Relaxed structures: TiTaRu2

Superlattices of TiTaRu2 and TiNbRu2 were built with (001) interfaces. Each has n planes of Ta and then n of Nb, and n was varied. Each stands free: its atoms and lattice relaxed, so the two kinds of layer share one in-plane lattice. The two pure crystals are given unstrained, in the same structure.

Ti2TaNbRu4 (P4/mmm), 1 + 1 superlattice, relaxed in PBEsol (GPAW):
{"group": "P4/mmm", "cell": {"a": 3.061, "c": 12.619}, "sites": [["Nb", "1a", 0, 0, 0], ["Ru", "2h", 0.5, 0.5, 0.1342], ["Ru", "2h", 0.5, 0.5, 0.372], ["Ta", "1b", 0, 0, 0.5], ["Ti", "2g", 0, 0, 0.2497]]}

Ti2TaNbRu4 (P4/mmm), 2 + 2 superlattice, relaxed in PBEsol (GPAW) (doubtful: differences from other cells or methods may come from unequal k-meshes, smearings or other settings):
{"group": "P4/mmm", "cell": {"a": 3.051, "c": 25.41}, "sites": [["Nb", "2g", 0, 0, 0.1251], ["Ru", "2h", 0.5, 0.5, 0.0589], ["Ru", "2h", 0.5, 0.5, 0.1924], ["Ru", "2h", 0.5, 0.5, 0.3111], ["Ru", "2h", 0.5, 0.5, 0.4402], ["Ta", "2g", 0, 0, 0.3753], ["Ti", "1a", 0, 0, 0], ["Ti", "1b", 0, 0, 0.5], ["Ti", "2g", 0, 0, 0.2501]]}
